Relaxed structures: NbMo

Hydrostatic pressure was applied to NbMo. The atoms and the lattice relaxed at each pressure.

NbMo (Cmmm), at 4 GPa, relaxed in PBE (VASP):
{"group": "Cmmm", "cell": {"a": 3.209, "b": 4.564, "c": 4.503}, "sites": [["Mo", "2c", 0, 0.5, 0.5], ["Nb", "2a", 0, 0, 0]]}

NbMo (Cmmm), at 8 GPa, relaxed in PBE (VASP):
{"group": "Cmmm", "cell": {"a": 3.191, "b": 4.536, "c": 4.481}, "sites": [["Mo", "2c", 0, 0.5, 0.5], ["Nb", "2a", 0, 0, 0]]}

NbMo (Cmmm), at 16 GPa, relaxed in PBE (VASP):
{"group": "Cmmm", "cell": {"a": 3.158, "b": 4.485, "c": 4.441}, "sites": [["Mo", "2c", 0, 0.5, 0.5], ["Nb", "2a", 0, 0, 0]]}
